Relaxed structures: In2Ga5PAs6

In In2Ga5PAs6, one As atom in 18 (site 1 of 6) was replaced by Si or Ge. All runs used one cell of 42 atoms, in which the atoms and the lattice relaxed.

In2Ga5PAs6 (Cm), relaxed in r2SCAN:
{"group": "Cm", "cell": {"a": 7.05, "b": 4.07, "c": 23.497, "beta": 95.74}, "sites": [["As", "2a", 0.0387, 0, 0.116], ["As", "2a", 0.1066, 0.5, 0.8199], ["As", "2a", 0.1752, 0, 0.5257], ["As", "2a", 0.2516, 0.5, 0.2549], ["As", "2a", 0.3256, 0, 0.9769], ["As", "2a", 0.3879, 0.5, 0.6639], ["Ga", "2a", 0.0037, 0, 0.011], ["Ga", "2a", 0.1403, 0, 0.4207], ["Ga", "2a", 0.2167, 0.5, 0.15], ["Ga", "2a", 0.3532, 0.5, 0.5596], ["Ga", "2a", 0.4297, 0, 0.289], ["In", "2a", 0.0693, 0.5, 0.708], ["In", "2a", 0.2881, 0, 0.8642], ["P", "2a", 0.4634, 0, 0.3901]]}

In2Ga5PAs6 (Cm), relaxed in PBEsol:
{"group": "Cm", "cell": {"a": 7.036, "b": 4.06, "c": 23.491, "beta": 95.72}, "sites": [["As", "2a", 0.1122, 0, 0.3363], ["As", "2a", 0.1744, 0.5, 0.0229], ["As", "2a", 0.2483, 0, 0.745], ["As", "2a", 0.3249, 0.5, 0.4746], ["As", "2a", 0.3934, 0, 0.1801], ["As", "2a", 0.4613, 0.5, 0.8839], ["Ga", "2a", 0.0703, 0.5, 0.711], ["Ga", "2a", 0.1469, 0, 0.4409], ["Ga", "2a", 0.2833, 0, 0.8499], ["Ga", "2a", 0.3599, 0.5, 0.5799], ["Ga", "2a", 0.4963, 0.5, 0.9888], ["In", "2a", 0.2116, 0.5, 0.1351], ["In", "2a", 0.4305, 0, 0.2917], ["P", "2a", 0.0366, 0.5, 0.6099]]}

In2Ga5PAs6 (Cm), relaxed in r2SCAN+rVV10:
{"group": "Cm", "cell": {"a": 7.022, "b": 4.053, "c": 23.417, "beta": 95.73}, "sites": [["As", "2a", 0.0387, 0, 0.116], ["As", "2a", 0.1066, 0.5, 0.8198], ["As", "2a", 0.1752, 0, 0.5257], ["As", "2a", 0.2516, 0.5, 0.2549], ["As", "2a", 0.3256, 0, 0.977], ["As", "2a", 0.3879, 0.5, 0.6638], ["Ga", "2a", 0.0037, 0, 0.0111], ["Ga", "2a", 0.1402, 0, 0.4206], ["Ga", "2a", 0.2167, 0.5, 0.15], ["Ga", "2a", 0.3532, 0.5, 0.5595], ["Ga", "2a", 0.4297, 0, 0.289], ["In", "2a", 0.0694, 0.5, 0.708], ["In", "2a", 0.2882, 0, 0.8644], ["P", "2a", 0.4634, 0, 0.3902]]}

Si substituting for As (site 1 of 6) in In2Ga5PAs6 (Cm), 1 in 18, relaxed in r2SCAN:
42
Lattice="6.0856 -3.5128 0 6.0862 3.5139 -0.0001 2.0285 1.1711 23.4557" pbc="T T T"
As 2.032 1.169 0.528
As 6.082 1.169 0.528
As 10.143 1.176 0.528
In 8.108 -2.338 3.139
In 6.092 1.175 3.139
In 10.143 1.165 3.139
As 6.081 -1.168 4.23
As 4.057 2.337 4.23
As 8.119 2.345 4.23
In 6.084 -1.169 6.836
In 4.058 2.341 6.836
In 8.116 2.344 6.836
As 4.057 0 7.9
As 8.115 0 7.896
As 6.086 3.514 7.896
Ga 4.057 0 10.349
Ga 8.115 0.001 10.346
Ga 6.086 3.515 10.346
As 2.028 1.172 11.14
As 6.086 1.172 11.136
As 10.143 1.172 11.14
Ga 2.029 1.172 13.61
Ga 6.087 1.172 13.605
Ga 10.144 1.172 13.61
P 6.086 -1.168 14.312
P 4.059 2.342 14.312
P 8.113 2.342 14.312
Ga 6.086 -1.163 16.691
Ga 4.064 2.339 16.691
Ga 8.108 2.339 16.691
As 4.048 -0.005 17.492
As 8.123 -0.004 17.492
As 12.172 0.011 17.492
Ga 4.109 0.03 19.963
Ga 8.062 0.031 19.963
Ga 6.086 3.453 19.963
As 2.028 1.171 20.712
Si 6.086 1.171 20.735
As 10.143 1.172 20.712
Ga 6.085 1.171 23.116
Ga 2.028 1.171 23.165
Ga 10.143 1.172 23.165

Si substituting for As (site 1 of 6) in In2Ga5PAs6 (Cm), 1 in 18, relaxed in PBEsol:
42
Lattice="6.0699 -3.5034 0 6.0708 3.505 -0.0001 2.0233 1.1682 23.3996" pbc="T T T"
As 2.027 1.165 0.527
As 6.064 1.165 0.526
As 10.116 1.174 0.526
In 8.086 -2.331 3.13
In 6.077 1.173 3.129
In 10.117 1.161 3.13
As 6.064 -1.164 4.219
As 4.047 2.33 4.219
As 8.099 2.34 4.219
In 6.069 -1.166 6.816
In 4.048 2.335 6.816
In 8.096 2.338 6.816
As 4.047 0 7.881
As 8.094 0.001 7.875
As 6.071 3.505 7.875
Ga 4.047 0.001 10.326
Ga 8.095 0.001 10.322
Ga 6.072 3.506 10.322
As 2.023 1.169 11.116
As 6.071 1.169 11.111
As 10.118 1.169 11.116
Ga 2.024 1.169 13.582
Ga 6.072 1.17 13.575
Ga 10.118 1.169 13.582
P 6.071 -1.165 14.277
P 4.05 2.336 14.277
P 8.093 2.337 14.277
Ga 6.07 -1.158 16.65
Ga 4.055 2.332 16.65
Ga 8.087 2.333 16.65
As 4.037 -0.005 17.452
As 8.103 -0.005 17.452
As 12.141 0.013 17.452
Ga 4.098 0.03 19.918
Ga 8.042 0.03 19.918
Ga 6.07 3.445 19.918
As 2.023 1.168 20.661
Si 6.07 1.168 20.686
As 10.116 1.169 20.661
Ga 2.023 1.168 23.112
Ga 6.069 1.168 23.063
Ga 10.116 1.169 23.112

Si substituting for As (site 1 of 6) in In2Ga5PAs6 (Cm), 1 in 18, relaxed in r2SCAN+rVV10:
42
Lattice="6.061 -3.4985 -0.0003 6.0618 3.4998 -0.0007 2.0187 1.1655 23.3784" pbc="T T T"
As 2.023 1.164 0.525
As 6.057 1.165 0.524
As 10.102 1.171 0.524
In 8.075 -2.329 3.125
In 6.067 1.17 3.124
In 10.102 1.16 3.125
As 6.056 -1.163 4.217
As 4.041 2.327 4.217
As 8.086 2.336 4.217
In 6.059 -1.165 6.812
In 4.041 2.331 6.812
In 8.083 2.334 6.812
As 4.04 0 7.878
As 8.081 0 7.873
As 6.061 3.5 7.873
Ga 4.04 0 10.318
Ga 8.082 0 10.314
Ga 6.061 3.5 10.314
As 2.019 1.166 11.105
As 6.061 1.167 11.1
As 10.102 1.166 11.104
Ga 2.02 1.167 13.567
Ga 6.061 1.167 13.561
Ga 10.102 1.167 13.566
P 6.061 -1.164 14.265
P 4.042 2.332 14.265
P 8.08 2.332 14.264
Ga 6.06 -1.158 16.636
Ga 4.048 2.328 16.636
Ga 8.074 2.329 16.636
As 4.031 -0.006 17.435
As 8.09 -0.005 17.434
As 12.122 0.011 17.434
Ga 4.09 0.029 19.896
Ga 8.029 0.029 19.896
Ga 6.06 3.44 19.896
As 2.019 1.166 20.642
As 10.101 1.166 20.642
Si 6.06 1.166 20.666
Ga 6.059 1.165 23.04
Ga 2.018 1.165 23.087
Ga 10.1 1.166 23.086

Ge substituting for As (site 1 of 6) in In2Ga5PAs6 (Cm), 1 in 18, relaxed in r2SCAN:
42
Lattice="6.0906 -3.5157 0 6.0912 3.5167 0.0001 2.0306 1.1723 23.4732" pbc="T T T"
As 2.03 1.172 0.538
As 6.09 1.172 0.538
As 10.151 1.173 0.538
In 8.112 -2.338 3.15
In 6.1 1.178 3.149
In 10.151 1.162 3.15
As 6.083 -1.168 4.239
As 4.06 2.336 4.239
As 8.128 2.348 4.239
In 6.089 -1.17 6.846
In 4.061 2.342 6.846
In 8.123 2.346 6.846
As 4.06 0 7.908
As 8.121 0 7.902
As 6.091 3.517 7.902
Ga 4.06 0 10.357
Ga 8.122 0.001 10.353
Ga 12.182 0.002 10.353
As 2.03 1.173 11.146
As 6.092 1.173 11.141
As 10.152 1.172 11.146
Ga 2.031 1.173 13.617
Ga 6.092 1.173 13.609
Ga 10.152 1.173 13.617
P 6.091 -1.168 14.318
P 4.064 2.343 14.318
P 8.119 2.344 14.318
Ga 6.091 -1.163 16.697
Ga 4.068 2.341 16.697
Ga 8.115 2.341 16.697
As 4.05 -0.006 17.495
As 8.132 -0.005 17.495
As 12.182 0.013 17.495
Ga 4.09 0.017 19.966
Ga 8.092 0.018 19.966
Ga 6.091 3.483 19.966
As 2.03 1.172 20.732
Ge 6.091 1.172 20.748
As 10.151 1.173 20.732
Ga 2.03 1.172 23.188
Ga 6.091 1.173 23.161
Ga 10.152 1.173 23.188

Ge substituting for As (site 1 of 6) in In2Ga5PAs6 (Cm), 1 in 18, relaxed in PBEsol:
42
Lattice="6.0743 -3.5061 -0.0001 6.0751 3.5075 -0.0002 2.0245 1.1688 23.4182" pbc="T T T"
As 2.025 1.168 0.537
As 6.073 1.168 0.536
As 10.124 1.171 0.537
In 8.088 -2.331 3.141
In 6.085 1.175 3.14
In 10.124 1.157 3.141
As 6.065 -1.164 4.228
As 4.049 2.328 4.228
As 8.107 2.343 4.228
In 6.072 -1.166 6.826
In 4.05 2.335 6.826
In 8.102 2.34 6.826
As 4.049 0 7.89
As 8.1 0 7.882
As 6.075 3.508 7.882
Ga 4.05 0 10.335
Ga 8.101 0.001 10.329
Ga 12.15 0.003 10.329
As 8.099 -2.336 11.122
As 6.076 1.17 11.115
As 10.125 1.17 11.122
Ga 2.026 1.17 13.589
Ga 6.076 1.171 13.579
Ga 10.126 1.17 13.588
P 6.075 -1.164 14.282
P 4.054 2.337 14.282
P 8.098 2.338 14.282
Ga 6.074 -1.159 16.655
Ga 4.058 2.334 16.655
Ga 8.092 2.334 16.655
As 4.038 -0.006 17.455
As 8.111 -0.006 17.454
As 12.149 0.015 17.454
Ga 4.076 0.016 19.92
Ga 8.071 0.016 19.92
Ga 6.074 3.475 19.92
As 2.024 1.168 20.683
Ge 6.073 1.169 20.7
As 10.123 1.169 20.683
Ga 2.024 1.169 23.137
Ga 6.074 1.169 23.111
Ga 10.124 1.169 23.137

Ge substituting for As (site 1 of 6) in In2Ga5PAs6 (Cm), 1 in 18, relaxed in r2SCAN+rVV10:
42
Lattice="6.0656 -3.5012 -0.0005 6.0663 3.5024 -0.0009 2.0194 1.1659 23.3948" pbc="T T T"
As 2.021 1.167 0.534
As 6.065 1.167 0.533
As 10.109 1.168 0.533
In 8.077 -2.329 3.135
In 6.075 1.173 3.134
In 10.109 1.157 3.135
As 6.057 -1.163 4.225
As 4.043 2.326 4.225
As 8.094 2.339 4.225
In 6.063 -1.166 6.82
In 4.044 2.332 6.82
In 8.089 2.336 6.82
As 4.042 0 7.885
As 8.087 0 7.878
As 6.065 3.502 7.878
Ga 4.042 -0.001 10.325
Ga 8.088 0 10.32
Ga 12.131 0.002 10.319
As 8.086 -2.334 11.111
As 6.066 1.168 11.104
As 10.109 1.167 11.11
Ga 2.021 1.167 13.573
Ga 6.066 1.168 13.564
Ga 10.109 1.167 13.572
P 6.065 -1.164 14.269
P 4.046 2.333 14.269
P 8.085 2.333 14.269
Ga 6.065 -1.159 16.64
Ga 4.051 2.33 16.64
Ga 8.079 2.33 16.64
As 4.032 -0.007 17.437
As 8.098 -0.006 17.436
As 12.131 0.013 17.436
Ga 4.07 0.015 19.898
Ga 8.056 0.016 19.897
Ga 6.064 3.467 19.897
As 2.019 1.166 20.661
Ge 6.064 1.166 20.678
As 10.107 1.167 20.66
Ga 2.019 1.166 23.109
Ga 6.062 1.166 23.083
Ga 10.107 1.166 23.108
